Relaxed structures: SnGe

In SnGe, one Sn atom in 18 was replaced by Al or Ga. All runs used one cell of 36 atoms, in which the atoms and the lattice relaxed.

Al substituting for Sn in SnGe (P63mc), 1 in 18, relaxed in PBEsol (VASP):
{"group": "R3m", "cell": {"a": 12.845, "c": 21.279}, "sites": [["Al", "3a", 0, 0, 0.5564], ["Ge", "3a", 0, 0, 0.0139], ["Ge", "3a", 0, 0, 0.347], ["Ge", "3a", 0, 0, 0.6741], ["Ge", "9b", 0.2105, 0.1052, 0.5157], ["Ge", "9b", 0.2219, 0.4438, 0.8468], ["Ge", "9b", 0.2219, 0.4439, 0.514], ["Ge", "18c", 0.0007, 0.3348, 0.0135], ["Sn", "3a", 0, 0, 0.2226], ["Sn", "3a", 0, 0, 0.8897], ["Sn", "9b", 0.2185, 0.1092, 0.7227], ["Sn", "9b", 0.2217, 0.4434, 0.7223], ["Sn", "9b", 0.2221, 0.111, 0.3914], ["Sn", "18c", 0.0034, 0.3347, 0.2222]]}

Ga substituting for Sn in SnGe (P63mc), 1 in 18, relaxed in PBEsol (VASP):
{"group": "R3m", "cell": {"a": 12.839, "c": 21.27}, "sites": [["Ga", "3a", 0, 0, 0.8898], ["Ge", "3a", 0, 0, 0.0064], ["Ge", "3a", 0, 0, 0.3473], ["Ge", "3a", 0, 0, 0.6801], ["Ge", "9b", 0.2088, 0.1044, 0.8495], ["Ge", "9b", 0.2219, 0.4438, 0.1801], ["Ge", "9b", 0.222, 0.4441, 0.847], ["Ge", "18c", 0.0005, 0.3324, 0.6802], ["Sn", "3a", 0, 0, 0.223], ["Sn", "3a", 0, 0, 0.5557], ["Sn", "9b", 0.2184, 0.1092, 0.0557], ["Sn", "9b", 0.2215, 0.1108, 0.725], ["Sn", "9b", 0.2217, 0.4435, 0.0557], ["Sn", "18c", 0.0034, 0.3351, 0.5556]]}

Ga substituting for Sn in SnGe (P63mc), 1 in 18, relaxed in r2SCAN (VASP):
{"group": "R3m", "cell": {"a": 12.876, "c": 21.325}, "sites": [["Ga", "3a", 0, 0, 0.8902], ["Ge", "3a", 0, 0, 0.0067], ["Ge", "3a", 0, 0, 0.3471], ["Ge", "3a", 0, 0, 0.68], ["Ge", "9b", 0.209, 0.1045, 0.8494], ["Ge", "9b", 0.2219, 0.4438, 0.1802], ["Ge", "9b", 0.222, 0.4441, 0.847], ["Ge", "18c", 0.0004, 0.3326, 0.6802], ["Sn", "3a", 0, 0, 0.2229], ["Sn", "3a", 0, 0, 0.5557], ["Sn", "9b", 0.2187, 0.1093, 0.0556], ["Sn", "9b", 0.2215, 0.1107, 0.7248], ["Sn", "9b", 0.2218, 0.4436, 0.0558], ["Sn", "18c", 0.0034, 0.3351, 0.5556]]}
